MgSnSTe (R3m)

This crystal was derived from PbSnSTe (R3m; itself made from Pb2STe by substitution) by replacing Pb by Mg.

PBE: plane-wave DFT (VASP), gave the structure
MACE-MPA-0: machine-learned potential, relaxed for itself

Computing times, on virtual CPUs of a shared server
Method | k-points | One run
PBE (VASP) | 10×10×10 | 91 s on 1 CPU
MACE-MPA-0 | n/a | under 1 s on 1 CPU
One run is the wall time to compute the 4-atom cell from scratch, at fixed geometry with those k-points, plus any analysis of its bands, orbitals and charges, which differs between methods.

Spin-orbit coupling is left out of the properties listed below, though the crystal holds Te. The formation energy's elemental references include the S8 molecule.

Property | PBE | MACE-MPA-0
Band gap (eV) | 0.20 | n/a
Formation energy (eV/atom) | −0.659 | −0.687
Volume per atom (Å³) | 26.17 | 25.96
Bulk modulus (GPa) | n/a | 41

At 0 K, MACE-MPA-0 finds no imaginary vibration in a supercell of 16 atoms.

The crystal is trigonal (R3m). Its primitive cell in extended XYZ format, in Å:
4
Lattice="-4.1327 0 0 2.0664 -3.579 0 2.0664 1.193 7.0781" pbc="T T T"
S 0 0 0.377
Sn 0 0 5.375
Te -2.066 -1.193 3.486
Mg 0 -2.386 1.379

Mg has 3 S at 2.59 and 3 Te at 3.18 Å; Sn has 3 Te at 3.04 Å.